Relaxed structures: Hf2ZrCo9

One point defect at a time was put into Hf2ZrCo9: Co vacancy (site 3 of 3); Hf vacancy. The perfect cell has 36 atoms. Its lattice was held, and the atoms relaxed.

Hf2ZrCo9 (C2/m), spin-polarized, relaxed in PBEsol:
{"group": "C2/m", "cell": {"a": 8.205, "b": 4.737, "c": 8.254, "beta": 109.35}, "sites": [["Co", "2d", 0, 0.5, 0.5], ["Co", "4i", 0.0854, 0.5, 0.2504], ["Co", "4i", 0.1652, 0.5, 0.9959], ["Co", "8j", 0.1675, 0.2472, 0.7497], ["Hf", "4i", 0.1389, 0, 0.4167], ["Zr", "2a", 0, 0, 0]]}

A neutral Co vacancy (site 3 of 3) in Hf2ZrCo9 (C2/m), 36-atom cell, spin-polarized, relaxed in PBEsol:
35
Lattice="0 -8.205 0 -7.1057 4.1025 0 2.3686 -1.3675 -7.7873" pbc="T T T"
Co 2.352 -6.829 -7.762
Zr 0.051 -5.406 -7.758
Co -0.016 -2.724 -7.762
Zr -2.399 -1.444 -7.758
Zr 2.352 -1.358 -7.782
Co 1.154 -7.525 -5.871
Co -3.545 -3.435 -5.851
Co 1.202 -3.417 -5.851
Co -0.012 -1.34 -5.871
Co -2.366 -5.47 -5.839
Co -1.199 -3.429 -5.834
Co -4.735 -1.35 -5.834
Co -3.552 0.682 -5.839
Co -1.183 0.683 -5.784
Hf -4.756 2.746 -4.575
Hf 0.017 -5.451 -4.527
Hf -2.377 -1.391 -4.527
Co -4.747 -2.752 -3.899
Co 0.009 -2.718 -3.899
Co -2.411 1.392 -3.834
Hf -0.004 0.002 -3.254
Hf -2.365 -4.121 -3.226
Hf -4.719 0.006 -3.226
Co -4.703 -4.175 -1.966
Co -5.842 2.058 -1.966
Co -1.22 -6.141 -1.936
Co 0.01 -4.118 -1.946
Co -5.952 -2.089 -1.947
Co -3.534 -2.052 -1.946
Co -1.167 -2.006 -1.947
Co -2.397 0.024 -1.936
Co -2.513 1.451 -0.087
Co -4.716 -2.8 -0.031
Co -7.039 1.381 -0.031
Co -4.646 2.682 -0.011

A neutral Co vacancy (site 3 of 3) in Hf2ZrCo9 (C2/m), 36-atom cell, spin-polarized, relaxed in r2SCAN (doubtful):
35
Lattice="0 -8.3416 0 -7.2241 4.1708 0 2.408 -1.3903 -7.8677" pbc="T T T"
Zr -4.726 2.729 -7.852
Zr 0.03 -5.455 -7.818
Zr -2.485 -1.47 -7.818
Co 1.188 -7.638 -5.9
Co -2.392 -5.578 -5.916
Co -3.62 -3.485 -5.883
Co -1.211 -3.479 -5.881
Co 1.208 -3.464 -5.883
Co -4.817 -1.383 -5.881
Co -0.016 -1.381 -5.9
Co -3.59 0.69 -5.916
Co -1.193 0.689 -5.895
Hf -4.833 2.79 -4.61
Hf 0.002 -5.526 -4.537
Hf -2.438 -1.41 -4.537
Co -4.835 -2.776 -3.924
Co -0.013 -2.767 -3.924
Co -2.436 1.407 -3.915
Hf -2.435 -4.217 -3.282
Hf -4.79 0.046 -3.282
Hf 0.005 -0.003 -3.309
Co -1.253 -6.256 -1.988
Co -4.776 -4.25 -1.986
Co -0.006 -4.164 -1.959
Co -6.035 -2.075 -1.978
Co -3.621 -2.084 -1.959
Co -1.22 -2.078 -1.978
Co -2.433 0.043 -1.988
Co -5.932 2.09 -1.986
Co -4.614 2.664 -0.067
Co -0.077 -5.625 -0.031
Co -4.847 -2.752 0
Co -0.04 -2.768 0
Co -2.391 -1.292 -0.031
Co -2.423 1.399 -0.033

A neutral Hf vacancy in Hf2ZrCo9 (C2/m), 36-atom cell, spin-polarized, relaxed in PBEsol:
35
Lattice="0 -8.205 0 -7.1057 4.1025 0 2.3686 -1.3675 -7.7873" pbc="T T T"
Co -4.741 -2.752 -7.763
Co 0.013 -2.723 -7.763
Co -2.377 1.372 -7.738
Zr -4.711 2.72 -7.695
Co -1.158 0.669 -5.853
Co 1.186 -7.536 -5.814
Co -2.373 -5.455 -5.826
Co -3.551 -3.426 -5.818
Co -1.204 -3.424 -5.849
Co 1.191 -3.417 -5.818
Co 0.014 -1.362 -5.814
Co -4.742 -1.348 -5.849
Co -3.568 0.68 -5.826
Hf -0.003 -5.472 -4.512
Hf -2.368 -1.364 -4.512
Co -0.064 -2.771 -3.892
Co -4.738 -2.661 -3.892
Co -2.309 1.333 -3.903
Hf -2.584 -4.227 -3.346
Hf 0.209 -0.121 -3.328
Hf -4.737 0.249 -3.346
Co -1.133 -6.19 -1.98
Co -0.053 -4.124 -1.972
Co -1.234 -2.084 -1.979
Co -5.918 -1.992 -1.979
Co -3.561 -1.995 -1.972
Co -2.311 -0.026 -1.98
Co -4.736 -4.101 -1.872
Co -5.923 2.05 -1.872
Co -3.543 2.046 -1.867
Zr -2.391 -4.115 -0.016
Co -4.764 -2.674 -0.025
Co -0.066 -2.742 -0.025
Zr -4.737 0.026 -0.016
Co -2.282 1.318 -0.022

A neutral Hf vacancy in Hf2ZrCo9 (C2/m), 36-atom cell, spin-polarized, relaxed in r2SCAN (doubtful):
35
Lattice="0 -8.3416 0 -7.2241 4.1708 0 2.408 -1.3903 -7.8677" pbc="T T T"
Co 0.086 -0.05 -7.851
Co -2.362 1.364 -7.832
Zr -4.789 2.765 -7.744
Co 1.231 -7.662 -5.886
Co -2.421 -5.564 -5.904
Co -3.63 -3.469 -5.888
Co -1.249 -3.498 -5.883
Co 1.189 -3.464 -5.888
Co 0.027 -1.406 -5.886
Co -4.82 -1.34 -5.883
Co -3.616 0.708 -5.904
Co -1.155 0.667 -5.882
Hf -0.007 -5.572 -4.52
Hf -2.402 -1.378 -4.52
Co -0.069 -2.812 -3.927
Co -4.824 -2.705 -3.927
Co -2.351 1.357 -3.935
Hf -2.673 -4.316 -3.422
Hf 0.256 -0.148 -3.38
Hf -4.822 0.302 -3.422
Co -1.158 -6.294 -1.98
Co -0.05 -4.185 -2.018
Co -1.243 -2.104 -1.983
Co -6.023 -2.042 -1.983
Co -3.625 -2.035 -2.018
Co -2.353 -0.021 -1.98
Co -4.822 -4.162 -1.872
Co -6.031 2.086 -1.872
Co -3.599 2.078 -1.924
Zr -2.42 -4.199 -0.052
Zr -4.798 0.024 -0.052
Co -0.087 -2.794 -0.002
Co -4.848 -2.698 -0.002
Co -7.21 -1.356 -0.001
Co -2.431 -1.419 -0.001
